Relaxed structures: IrAl

Biaxial strain was applied to IrAl in the (0001) plane. Positive strain is tensile. The atoms and the rest of the lattice relaxed, so that the only stress is the imposed one.

IrAl (P3m1), -1% biaxial strain in the (0001) plane, relaxed in PBE:
{"group": "P3m1", "cell": {"a": 2.834, "c": 16.587}, "sites": [["Al", "1a", 0, 0, 0.7458], ["Al", "1b", "1/3", "2/3", 0.1267], ["Al", "1c", "2/3", "1/3", 0.3706], ["Al", "1c", "2/3", "1/3", 0.885], ["Ir", "1a", 0, 0, 0.0058], ["Ir", "1a", 0, 0, 0.2486], ["Ir", "1a", 0, 0, 0.488], ["Ir", "1b", "1/3", "2/3", 0.6295]]}

IrAl (P3m1), -2% biaxial strain in the (0001) plane, relaxed in PBE:
{"group": "P3m1", "cell": {"a": 2.805, "c": 16.691}, "sites": [["Al", "1a", 0, 0, 0.746], ["Al", "1b", "1/3", "2/3", 0.1267], ["Al", "1c", "2/3", "1/3", 0.3707], ["Al", "1c", "2/3", "1/3", 0.8845], ["Ir", "1a", 0, 0, 0.0057], ["Ir", "1a", 0, 0, 0.2488], ["Ir", "1a", 0, 0, 0.4881], ["Ir", "1b", "1/3", "2/3", 0.6295]]}

IrAl (P3m1), -3% biaxial strain in the (0001) plane, relaxed in PBE:
{"group": "P3m1", "cell": {"a": 2.777, "c": 16.791}, "sites": [["Al", "1a", 0, 0, 0.7462], ["Al", "1b", "1/3", "2/3", 0.1266], ["Al", "1c", "2/3", "1/3", 0.3708], ["Al", "1c", "2/3", "1/3", 0.8841], ["Ir", "1a", 0, 0, 0.0056], ["Ir", "1a", 0, 0, 0.249], ["Ir", "1a", 0, 0, 0.4883], ["Ir", "1b", "1/3", "2/3", 0.6295]]}

IrAl (P3m1), -3% biaxial strain in the (0001) plane, other dimensions held, relaxed in PBE:
{"group": "P3m1", "cell": {"a": 2.777, "c": 16.482}, "sites": [["Al", "1a", 0, 0, 0.7475], ["Al", "1b", "1/3", "2/3", 0.1262], ["Al", "1c", "2/3", "1/3", 0.3707], ["Al", "1c", "2/3", "1/3", 0.8833], ["Ir", "1a", 0, 0, 0.0049], ["Ir", "1a", 0, 0, 0.2485], ["Ir", "1a", 0, 0, 0.4887], ["Ir", "1b", "1/3", "2/3", 0.6301]]}
